K2NaZnF6 (I4/m)

The starting structure is a calculated one from the Open Quantum Materials Database.

How was it computed?
We optimised the atoms and lattice with plane-wave PBEsol in our DFT code, keeping the symmetry. For comparison we relaxed it with the hybrid HSE06 (our DFT code).

Computing times, on virtual CPUs of a shared Intel Xeon server
Method | k-points | One run
PBEsol (our DFT code) | 8×8×8 | 1.8 min on 1 CPU
MS-PBEl (VASP) | 8×8×8 | not given
r2SCAN (our DFT code) | 8×8×8 | 2 min on 1 CPU
HSE06 (our DFT code) | 8×8×8 | 3 min on 8 CPUs
One run is the wall time to compute the 10-atom cell from scratch, at fixed geometry with those k-points, plus any analysis of its bands, orbitals and charges, which differs between methods.

HSE06 tends to make a metal's bands too wide and its moments too large, so a GGA is often nearer to measurement. The density of states is a broadened average over interpolated bands, and can be 20% or more from the value at the Fermi level itself. A review of the runs doubts the density of states, as the average over energy may be far from the value at the Fermi level itself, and can even change the other way.

Where are the atoms?
The crystal is tetragonal (I4/m). Its primitive cell in POSCAR format:
K2NaZnF6
1.0
-2.9242 2.9242 4.1657
2.9242 -2.9242 4.1657
2.9242 2.9242 -4.1657
F Na K Zn
6 1 2 1
Direct
0.2668 0.2668 0
0.7332 0.7332 0
0.2935 0.2407 0.5343
0.7065 0.7593 0.4657
0.2407 0.7065 0.9472
0.7593 0.2935 0.0528
0 0 0
0.75 0.25 0.5
0.25 0.75 0.5
0.5 0.5 0

What is known of its stability?
At 0 K, PBEsol finds almost no stiffness against one strain. r2SCAN in our DFT code and the machine-learned potential PET-MAD-S 1.6 relax the crystal into a higher symmetry, or very nearly so.

What does the calculation predict?
Property | PBEsol | HSE06
Formation energy (eV/atom) | −2.403 | −2.393
Volume per atom (Å³) | 14.25 | 14.58
Density of states at E_F (states/eV per atom) | 0.86 | 0.62
Highest phonon at Γ (cm⁻¹) | 463 | 487

It has no band gap in PBEsol, and the states at the Fermi level are mainly F p and Zn d. It has none in HSE06 either.